BiGaTe3 (C2/m)

BiGaTe3 was derived from BiSbTe3 (Cm; itself made from Bi2Te3 by substitution) by replacing Sb by Ga.

Structure relaxed by r2SCAN in the program VASP. Relaxed separately: PBEsol (VASP) and the machine-learned potential MACE-MPA-0.

Computing times, on virtual CPUs of a shared AMD EPYC server
Method | k-points | One run
r2SCAN (VASP) | 7×4×7 | not given
r2SCAN (GPAW) | 7×4×7 | 16 min on 8 CPUs
PBEsol (VASP) | 7×4×7 | not given
TPSS (VASP) | 7×4×7 | not given
MACE-MPA-0 | n/a | under 1 s on 1 CPU
One run is the wall time to compute the 10-atom cell from scratch, at fixed geometry with those k-points, plus any analysis of its bands, orbitals and charges, which differs between methods.

The density of states is a broadened average over interpolated bands, and can be 20% or more from the value at the Fermi level itself.

The crystal is monoclinic (C2/m). Its primitive cell in extended XYZ format, in Å:
10
Lattice="0 4.223 0 -1.3871 0 7.6896 9.6752 -2.1115 -0.5434" pbc="T T T"
Ga 0.891 0 5.379
Ga 3.672 0 2.776
Te 6.855 0 5.706
Te 4.762 2.111 4.451
Te -1.016 0 7.393
Te 7.383 2.111 1.906
Te 5.578 0 0.762
Te -0.2 2.111 3.704
Bi 2.58 2.111 6.441
Bi 1.982 2.111 1.713

At 0 K, MACE-MPA-0 finds no imaginary vibration in a supercell of 80 atoms.

Property | r2SCAN | PBEsol | MACE-MPA-0
Formation energy (eV/atom) | 0.002 | −0.010 | −0.071
Volume per atom (Å³) | 31.10 | 29.64 | 31.89
Bulk modulus (GPa) | n/a | n/a | 32
Density of states within 0.4 eV of E_F (states/eV per atom) | 0.44 | 0.49 | n/a

It has no band gap in r2SCAN, and the states at the Fermi level are mainly Te p and Bi p.